Relaxed structures: YScAg4

In YScAg4, one Y atom in 4 was replaced by Zr, Sm or Hf. All runs used one cell of 24 atoms, in which the atoms and the lattice relaxed.

YScAg4 (P4/mmm), relaxed in optPBE-vdW (VASP):
{"group": "P4/mmm", "cell": {"a": 3.66, "c": 9.158}, "sites": [["Ag", "2g", 0, 0, 0.3406], ["Ag", "2h", 0.5, 0.5, 0.1786], ["Sc", "1d", 0.5, 0.5, 0.5], ["Y", "1a", 0, 0, 0]]}

YScAg4 (P4/mmm), relaxed in r2SCAN+SOC (our DFT code):
{"group": "P4/mmm", "cell": {"a": 3.616, "c": 9.117}, "sites": [["Ag", "2g", 0, 0, 0.34], ["Ag", "2h", 0.5, 0.5, 0.1811], ["Sc", "1d", 0.5, 0.5, 0.5], ["Y", "1a", 0, 0, 0]]}

YScAg4 (P4/mmm), relaxed in HSE06 (our DFT code):
{"group": "P4/mmm", "cell": {"a": 3.633, "c": 9.179}, "sites": [["Ag", "2g", 0, 0, 0.3401], ["Ag", "2h", 0.5, 0.5, 0.1801], ["Sc", "1d", 0.5, 0.5, 0.5], ["Y", "1a", 0, 0, 0]]}

Zr substituting for Y in YScAg4 (P4/mmm), 1 in 4, relaxed in r2SCAN (our DFT code):
{"group": "I4/mmm", "cell": {"a": 7.213, "c": 18.072}, "sites": [["Ag", "4e", 0, 0, 0.1689], ["Ag", "4e", 0, 0, 0.3317], ["Ag", "8g", 0, 0.5, 0.1697], ["Ag", "16m", 0.2435, 0.2435, 0.0886], ["Sc", "8f", 0.25, 0.25, 0.25], ["Y", "2b", 0, 0, 0.5], ["Y", "4c", 0, 0.5, 0], ["Zr", "2a", 0, 0, 0]]}

Zr substituting for Y in YScAg4 (P4/mmm), 1 in 4, relaxed in PBEsol (our DFT code):
{"group": "I4/mmm", "cell": {"a": 7.146, "c": 17.85}, "sites": [["Ag", "4e", 0, 0, 0.1688], ["Ag", "4e", 0, 0, 0.3318], ["Ag", "8g", 0, 0.5, 0.1695], ["Ag", "16m", 0.2438, 0.2438, 0.0884], ["Sc", "8f", 0.25, 0.25, 0.25], ["Y", "2b", 0, 0, 0.5], ["Y", "4c", 0, 0.5, 0], ["Zr", "2a", 0, 0, 0]]}

Zr substituting for Y in YScAg4 (P4/mmm), 1 in 4, relaxed in optPBE-vdW (VASP):
{"group": "I4/mmm", "cell": {"a": 7.295, "c": 18.167}, "sites": [["Ag", "4e", 0, 0, 0.1692], ["Ag", "4e", 0, 0, 0.3311], ["Ag", "8g", 0, 0.5, 0.17], ["Ag", "16m", 0.244, 0.244, 0.0877], ["Sc", "8f", 0.25, 0.25, 0.25], ["Y", "2b", 0, 0, 0.5], ["Y", "4c", 0, 0.5, 0], ["Zr", "2a", 0, 0, 0]]}

Zr substituting for Y in YScAg4 (P4/mmm), 1 in 4, relaxed in r2SCAN+SOC (our DFT code):
{"group": "I4/mmm", "cell": {"a": 7.212, "c": 18.062}, "sites": [["Ag", "4e", 0, 0, 0.1689], ["Ag", "4e", 0, 0, 0.3316], ["Ag", "8g", 0, 0.5, 0.1697], ["Ag", "16m", 0.2435, 0.2435, 0.0886], ["Sc", "8f", 0.25, 0.25, 0.25], ["Y", "2b", 0, 0, 0.5], ["Y", "4c", 0, 0.5, 0], ["Zr", "2a", 0, 0, 0]]}

Zr substituting for Y in YScAg4 (P4/mmm), 1 in 4, relaxed in HSE06 (our DFT code):
{"group": "I4/mmm", "cell": {"a": 7.247, "c": 18.152}, "sites": [["Ag", "4e", 0, 0, 0.1688], ["Ag", "4e", 0, 0, 0.3317], ["Ag", "8g", 0, 0.5, 0.1697], ["Ag", "16m", 0.2431, 0.2431, 0.0881], ["Sc", "8f", 0.25, 0.25, 0.25], ["Y", "2b", 0, 0, 0.5], ["Y", "4c", 0, 0.5, 0], ["Zr", "2a", 0, 0, 0]]}

Hf substituting for Y in YScAg4 (P4/mmm), 1 in 4, relaxed in r2SCAN (our DFT code):
{"group": "I4/mmm", "cell": {"a": 7.207, "c": 18.04}, "sites": [["Ag", "4e", 0, 0, 0.1688], ["Ag", "4e", 0, 0, 0.332], ["Ag", "8g", 0, 0.5, 0.1697], ["Ag", "16m", 0.242, 0.242, 0.088], ["Hf", "2a", 0, 0, 0], ["Sc", "8f", 0.25, 0.25, 0.25], ["Y", "2b", 0, 0, 0.5], ["Y", "4c", 0, 0.5, 0]]}

Hf substituting for Y in YScAg4 (P4/mmm), 1 in 4, relaxed in PBEsol (our DFT code):
{"group": "I4/mmm", "cell": {"a": 7.14, "c": 17.825}, "sites": [["Ag", "4e", 0, 0, 0.1687], ["Ag", "4e", 0, 0, 0.3321], ["Ag", "8g", 0, 0.5, 0.1695], ["Ag", "16m", 0.2425, 0.2425, 0.0879], ["Hf", "2a", 0, 0, 0], ["Sc", "8f", 0.25, 0.25, 0.25], ["Y", "2b", 0, 0, 0.5], ["Y", "4c", 0, 0.5, 0]]}

Hf substituting for Y in YScAg4 (P4/mmm), 1 in 4, relaxed in optPBE-vdW (VASP):
{"group": "I4/mmm", "cell": {"a": 7.29, "c": 18.136}, "sites": [["Ag", "4e", 0, 0, 0.1691], ["Ag", "4e", 0, 0, 0.3315], ["Ag", "8g", 0, 0.5, 0.17], ["Ag", "16m", 0.2424, 0.2424, 0.0871], ["Hf", "2a", 0, 0, 0], ["Sc", "8f", 0.25, 0.25, 0.25], ["Y", "2b", 0, 0, 0.5], ["Y", "4c", 0, 0.5, 0]]}

Hf substituting for Y in YScAg4 (P4/mmm), 1 in 4, relaxed in r2SCAN+SOC (our DFT code):
{"group": "I4/mmm", "cell": {"a": 7.205, "c": 18.036}, "sites": [["Ag", "4e", 0, 0, 0.1688], ["Ag", "4e", 0, 0, 0.332], ["Ag", "8g", 0, 0.5, 0.1697], ["Ag", "16m", 0.2419, 0.2419, 0.088], ["Hf", "2a", 0, 0, 0], ["Sc", "8f", 0.25, 0.25, 0.25], ["Y", "2b", 0, 0, 0.5], ["Y", "4c", 0, 0.5, 0]]}

Hf substituting for Y in YScAg4 (P4/mmm), 1 in 4, relaxed in HSE06 (our DFT code):
{"group": "I4/mmm", "cell": {"a": 7.241, "c": 18.135}, "sites": [["Ag", "4e", 0, 0, 0.1687], ["Ag", "4e", 0, 0, 0.332], ["Ag", "8g", 0, 0.5, 0.1696], ["Ag", "16m", 0.2421, 0.2421, 0.0877], ["Hf", "2a", 0, 0, 0], ["Sc", "8f", 0.25, 0.25, 0.25], ["Y", "2b", 0, 0, 0.5], ["Y", "4c", 0, 0.5, 0]]}
